Crystal record: MgCdBe4Te6 (P3m1)

This crystal was built from MgCdZn4Te6 (P3m1; itself made from ZnTe by substitution) by replacing Zn by Be.

Method
The geometry is from r2SCAN (our DFT code, 500 eV cutoff) under symmetry constraints. Single-point runs followed with the hybrid HSE06 (VASP). Values from PBEsol (our DFT code) and the machine-learned potential SevenNet-0 follow a separate relaxation.

Computing times, on virtual CPUs of a shared AMD EPYC server
Method | k-points | One run
r2SCAN (our DFT code) | 7×7×1 | 43 s on 1 CPU
PBEsol (our DFT code) | 7×7×1 | 25 s on 1 CPU
MS0 (VASP) | 7×7×1 | not given
MS2 (VASP) | 7×7×1 | not given
HSE06 (VASP) | 4×4×1 | not given
HSEsol (VASP) | 4×4×1 | not given
SevenNet-0 | n/a | under 1 s on 1 CPU
One run is the wall time to compute the 12-atom cell from scratch, at fixed geometry with those k-points, plus any analysis of its bands, orbitals and charges, which differs between methods.

Spin-orbit coupling is left out of the properties listed below, though the crystal holds Te.

Structure
The crystal is trigonal (P3m1). Its primitive cell in extended XYZ format, in Å:
12
Lattice="4.1731 0 0 -2.0866 3.614 0 0 0 20.9489" pbc="T T T"
Mg 0 2.409 8.823
Be 0 0 5.258
Be 2.087 1.205 12.477
Be 0 0 15.685
Be 0 2.409 18.904
Cd 2.087 1.205 1.51
Te 0 0 2.833
Te 0 2.409 6.03
Te 2.087 1.205 10.041
Te 0 0 13.245
Te 0 2.409 16.459
Te 2.087 1.205 19.666

Mg has 4 Te at 2.70 to 2.79 Å; Be has 4 Te at 2.42 to 2.53 Å; Cd has 4 Te at 2.75 to 2.79 Å.

Properties
Property | Method and value
Band gap (eV) | r2SCAN gives 1.81, HSE06 gives 2.14, PBEsol gives 1.28
Formation energy (eV/atom) | r2SCAN gives −0.503, PBEsol gives −0.361, SevenNet-0 gives −0.435
Volume per atom (Å³) | r2SCAN gives 26.33, PBEsol gives 25.60, SevenNet-0 gives 26.47
Bulk modulus (GPa) | PBEsol gives 50, SevenNet-0 gives 45
Harmonic-mean electron mass (m_e) | PBEsol gives 0.386
Harmonic-mean hole mass (m_e) | PBEsol gives 0.38
Shear modulus (GPa) | PBEsol gives 25, SevenNet-0 gives 14

In r2SCAN the gap is indirect; the valence edge is mainly Te p.

Stability
At 0 K, r2SCAN finds no imaginary vibration at the zone centre.